Relaxed structures: C4MnNS5

Hydrostatic pressure was applied to C4MnNS5. The atoms and the lattice relaxed at each pressure.

C4MnNS5 (C2/c), at 1 GPa, relaxed in rVV10:
{"group": "C2/c", "cell": {"a": 12.504, "b": 6.883, "c": 10.763, "beta": 105.13}, "sites": [["C", "8f", 0.0703, 0.192, 0.4], ["C", "8f", 0.1214, 0.1456, 0.1949], ["Mn", "4e", 0, 0.07, 0.25], ["N", "4e", 0, 0.1777, 0.75], ["S", "4e", 0, 0.401, 0.75], ["S", "8f", 0.1254, 0.3121, 0.522], ["S", "8f", 0.2203, 0.224, 0.147]]}

C4MnNS5 (C2/c), at 1 GPa, relaxed in r2SCAN+rVV10:
{"group": "C2/c", "cell": {"a": 12.319, "b": 6.779, "c": 10.975, "beta": 103.15}, "sites": [["C", "8f", 0.0671, 0.1754, 0.397], ["C", "8f", 0.121, 0.1518, 0.1986], ["Mn", "4e", 0, 0.0627, 0.25], ["N", "4e", 0, 0.1849, 0.75], ["S", "4e", 0, 0.4096, 0.75], ["S", "8f", 0.1194, 0.2907, 0.517], ["S", "8f", 0.2206, 0.2407, 0.1536]]}

C4MnNS5 (C2/c), at 2 GPa, relaxed in rVV10:
{"group": "C2/c", "cell": {"a": 12.34, "b": 6.824, "c": 10.548, "beta": 106.87}, "sites": [["C", "8f", 0.0728, 0.1911, 0.404], ["C", "8f", 0.1211, 0.1414, 0.1928], ["Mn", "4e", 0, 0.0657, 0.25], ["N", "4e", 0, 0.1838, 0.75], ["S", "4e", 0, 0.4087, 0.75], ["S", "8f", 0.1281, 0.3183, 0.5279], ["S", "8f", 0.219, 0.2202, 0.142]]}

C4MnNS5 (C2/c), at 2 GPa, relaxed in r2SCAN+rVV10:
{"group": "C2/c", "cell": {"a": 12.181, "b": 6.739, "c": 10.65, "beta": 105.61}, "sites": [["C", "8f", 0.0702, 0.1775, 0.4017], ["C", "8f", 0.1205, 0.1447, 0.196], ["Mn", "4e", 0, 0.058, 0.25], ["N", "4e", 0, 0.1909, 0.75], ["S", "4e", 0, 0.4165, 0.75], ["S", "8f", 0.1235, 0.3028, 0.5239], ["S", "8f", 0.2188, 0.2324, 0.1474]]}

C4MnNS5 (C2/c), at 4 GPa, relaxed in rVV10:
{"group": "C2/c", "cell": {"a": 12.046, "b": 6.72, "c": 10.345, "beta": 109.48}, "sites": [["C", "8f", 0.0762, 0.1877, 0.4098], ["C", "8f", 0.1202, 0.1369, 0.1899], ["Mn", "4e", 0, 0.0589, 0.25], ["N", "4e", 0, 0.1938, 0.75], ["S", "4e", 0, 0.4215, 0.75], ["S", "8f", 0.1308, 0.3243, 0.5359], ["S", "8f", 0.2161, 0.2169, 0.1338]]}

C4MnNS5 (C2/c), at 4 GPa, relaxed in r2SCAN+rVV10:
{"group": "C2/c", "cell": {"a": 11.918, "b": 6.657, "c": 10.356, "beta": 108.67}, "sites": [["C", "8f", 0.0741, 0.1779, 0.408], ["C", "8f", 0.1195, 0.1388, 0.1922], ["Mn", "4e", 0, 0.0527, 0.25], ["N", "4e", 0, 0.1988, 0.75], ["S", "4e", 0, 0.4265, 0.75], ["S", "8f", 0.1275, 0.3143, 0.5327], ["S", "8f", 0.2158, 0.2253, 0.1379]]}
